Tetragonal SrVPb2 from first principles

SrVPb2 was built from SrVBi2 (I4/mmm; itself made from BaMnBi2 by substitution) by replacing Bi by Pb.

Structure relaxed by PBEsol in our DFT code. Relaxed separately: the machine-learned potential PET-OMat-S.

Computing times, on virtual CPUs of a shared Intel Xeon (Granite Rapids) server
Method | k-points | One run
PBEsol (our DFT code) | 8×8×8 | 50 s on 1 CPU
TPSS (VASP) | 8×8×8 | not given
PET-OMat-S | n/a | under 1 s on 1 CPU
One run is the wall time to compute the 8-atom cell from scratch, at fixed geometry with those k-points, plus any analysis of its bands, orbitals and charges, which differs between methods.

A machine-learned potential finds that this structure, once disturbed, distorts and gains at least 118 meV per atom. The density of states is a broadened average over interpolated bands, and can be 20% or more from the value at the Fermi level itself.

The crystal is tetragonal (I4/mmm). Its primitive cell in JSON:
{"lattice_angstrom": [[0.0, -4.3619, 0.0], [-4.3619, 0.0, 0.0], [2.181, -2.181, -11.7494]], "species": ["V", "V", "Sr", "Sr", "Pb", "Pb", "Pb", "Pb"], "fractional": [[0.75, 0.75, 0.5], [0.25, 0.25, 0.5], [0.8774, 0.1226, 0.2451], [0.1226, 0.8774, 0.7549], [0.0, 0.5, 0.0], [0.5, 0.0, 0.0], [0.6794, 0.3206, 0.6412], [0.3206, 0.6794, 0.3588]]}

Property | PBEsol | PET-OMat-S
Formation energy (eV/atom) | 0.083 | 0.075
Volume per atom (Å³) | 27.94 | 30.24
Density of states at E_F (states/eV per atom) | 0.95 | n/a
Highest phonon at Γ (cm⁻¹) | 209 | 186

It has no band gap in PBEsol, and the states at the Fermi level are mainly V d.

At 0 K, PBEsol finds it unstable, with imaginary vibration at the zone centre (down to 54i cm⁻¹). In PBEsol it is unstable against its elements.